Relaxed structures: La3Zn8In3

In La3Zn8In3, one In atom in 6 (8-fold site) was replaced by Mg or Cd. All runs used one cell of 28 atoms, in which the atoms and the lattice relaxed.

Mg substituting for In (8-fold site) in La3Zn8In3 (C2/m), 1 in 6, relaxed in r2SCAN:
28
Lattice="-2.2615 -4.8046 6.8542 -2.2615 4.8046 6.8542 -9.022 0 0.008" pbc="T T T"
Zn -6.765 -1.251 2.225
Zn -2.266 -1.261 2.265
Zn -2.26 1.245 2.267
Zn -6.77 1.257 2.268
La -9.015 -0.031 4.136
La -4.52 -0.006 4.154
Zn -6.761 -2.272 4.682
Zn -2.266 -2.288 4.68
Zn -6.801 2.254 4.788
Zn -2.225 2.251 4.775
In -2.26 0.007 6.848
La -6.769 -4.746 6.858
La -2.265 -4.746 6.854
In -9.028 -2.076 6.86
In -4.517 -2.08 6.856
In -6.774 0.007 6.864
Mg -9.028 2.072 6.86
In -4.517 2.155 6.856
Zn -11.255 2.254 8.932
Zn -6.81 2.251 8.937
Zn -11.296 -2.272 9.039
Zn -6.768 -2.288 9.033
La -9.041 -0.031 9.584
La -4.515 -0.006 9.558
Zn -6.768 -1.261 11.447
Zn -6.774 1.245 11.445
Zn -11.291 -1.251 11.495
Zn -11.286 1.257 11.453

Mg substituting for In (8-fold site) in La3Zn8In3 (C2/m), 1 in 6, relaxed in PBEsol:
28
Lattice="-2.2451 -4.7256 6.7915 -2.2451 4.7256 6.7915 -8.9559 0 0.0081" pbc="T T T"
Zn -6.716 -1.236 2.221
Zn -2.248 -1.243 2.257
Zn -6.72 1.238 2.257
Zn -2.244 1.228 2.26
La -8.95 -0.022 4.096
La -4.486 -0.005 4.113
Zn -6.714 -2.22 4.667
Zn -2.247 -2.234 4.665
Zn -6.747 2.212 4.743
Zn -2.214 2.207 4.735
La -6.715 -4.679 6.796
La -2.253 -4.679 6.792
In -4.484 -2.054 6.794
In -8.962 -2.044 6.798
In -6.723 0.004 6.801
In -2.246 0.004 6.786
Mg -8.962 2.035 6.798
In -4.484 2.11 6.794
Zn -11.211 -2.22 8.929
Zn -6.721 -2.234 8.922
Zn -11.177 2.212 8.852
Zn -6.754 2.207 8.852
La -8.975 -0.022 9.499
La -4.482 -0.005 9.474
Zn -6.72 -1.243 11.33
Zn -11.204 1.238 11.338
Zn -6.724 1.228 11.327
Zn -11.209 -1.236 11.375

Cd substituting for In (8-fold site) in La3Zn8In3 (C2/m), 1 in 6, relaxed in r2SCAN:
28
Lattice="-2.2593 -4.8203 6.8387 -2.2593 4.8203 6.8387 -9.0124 0 0.0083" pbc="T T T"
Zn -2.255 1.243 2.248
Zn -6.763 -1.257 2.263
Zn -2.256 -1.253 2.264
Zn -6.763 1.247 2.252
La -9.011 0.009 4.158
La -4.511 0.005 4.158
Zn -6.761 -2.267 4.726
Zn -2.259 -2.281 4.707
Zn -6.77 2.282 4.708
Zn -2.247 2.277 4.7
In -9.019 -2.121 6.845
In -4.512 -2.124 6.841
In -11.265 0.015 6.844
In -6.772 0.015 6.846
Cd -9.019 2.113 6.845
In -4.512 2.138 6.841
La -11.262 4.798 6.845
La -6.775 4.798 6.845
Zn -11.276 -2.267 8.964
Zn -6.766 -2.281 8.975
Zn -11.267 2.282 8.982
Zn -6.778 2.277 8.982
La -9.026 0.009 9.532
La -4.514 0.005 9.524
Zn -11.274 -1.257 11.427
Zn -6.769 -1.253 11.417
Zn -11.275 1.247 11.438
Zn -6.77 1.243 11.433

Cd substituting for In (8-fold site) in La3Zn8In3 (C2/m), 1 in 6, relaxed in PBEsol:
28
Lattice="-2.2435 -4.738 6.7769 -2.2435 4.738 6.7769 -8.9463 0 0.0092" pbc="T T T"
Zn -6.714 1.23 2.245
Zn -2.239 1.227 2.24
Zn -6.714 -1.242 2.252
Zn -2.24 -1.236 2.258
La -8.946 0.012 4.116
La -4.478 0.007 4.115
Zn -6.712 -2.217 4.703
Zn -2.242 -2.229 4.687
Zn -6.721 2.232 4.681
Zn -2.231 2.228 4.673
In -8.953 -2.084 6.784
In -4.48 -2.085 6.779
In -11.18 0.019 6.783
In -6.726 0.019 6.784
Cd -8.953 2.069 6.784
In -4.48 2.096 6.779
La -11.178 4.709 6.783
La -6.728 4.709 6.784
Zn -11.194 -2.217 8.864
Zn -6.719 -2.229 8.871
Zn -11.185 2.232 8.886
Zn -6.729 2.228 8.885
La -4.482 0.007 9.443
La -8.961 0.012 9.451
Zn -11.193 -1.242 11.315
Zn -6.72 -1.236 11.301
Zn -11.193 1.23 11.322
Zn -6.721 1.227 11.319
